Computed properties of AlIn2P2As (I-4m2)

AlIn2P2As was derived from AlB2P2As (I-4m2; itself made from BP by substitution) by replacing B by In.

PBEsol: plane-wave DFT (VASP), gave the structure
HSE06@PBE: hybrid DFT (GPAW), at the PBEsol geometry
PET-OMAD-S: machine-learned potential, relaxed for itself
r2SCAN+D3(BJ): meta-GGA DFT (GPAW), at the PBEsol geometry

Computing times, on virtual CPUs of a shared server
Method | k-points | One run
PBEsol (VASP) | 7×7×7 | not given
r2SCAN+D3(BJ) (GPAW) | 7×7×7 | 6.3 min on 6 CPUs
HSE06@PBE (GPAW) | 4×4×4 | 11 min on 2 CPUs
PET-OMAD-S | n/a | under 1 s on 1 CPU
One run is the wall time to compute the 6-atom cell from scratch, at fixed geometry with those k-points, plus any analysis of its bands, orbitals and charges, which differs between methods.

The formation energy's elemental references include orthorhombic P.

data_AlIn2P2As
_symmetry_space_group_name_H-M 'I-4m2'
_symmetry_Int_Tables_number 119
_cell_length_a 4.105
_cell_length_b 4.105
_cell_length_c 17.402
_cell_angle_alpha 90
_cell_angle_beta 90
_cell_angle_gamma 90
loop_
_atom_site_label
_atom_site_fract_x
_atom_site_fract_y
_atom_site_fract_z
In1 0 0 0.3415
Al1 0 0 0
P1 0 0.5 0.072
As1 0.5 0 0.25

Al has 4 P at 2.40 Å; In has 2 As at 2.60 and 2 P at 2.55 Å.

Property | Method and value
Band gap (eV) | PBEsol gives 0.85, HSE06@PBE gives 1.63, r2SCAN+D3(BJ) gives 1.41
Formation energy (eV/atom) | PBEsol gives −0.299, PET-OMAD-S gives −0.299
Volume per atom (Å³) | PBEsol gives 24.44, PET-OMAD-S gives 24.46
Bulk modulus (GPa) | PBEsol gives 69, PET-OMAD-S gives 66
Harmonic-mean electron mass (m_e) | PBEsol gives 0.078
Harmonic-mean hole mass (m_e) | PBEsol gives 0.16
Shear modulus (GPa) | PBEsol gives 33, PET-OMAD-S gives 31
Highest TO phonon at Γ (cm⁻¹) | PBEsol gives 395, PET-OMAD-S gives 393

In PBEsol the gap is direct; the valence edge is mainly As p and P p; the conduction edge is mainly In s and P s.

At 0 K, PBEsol finds no imaginary vibration at the zone centre.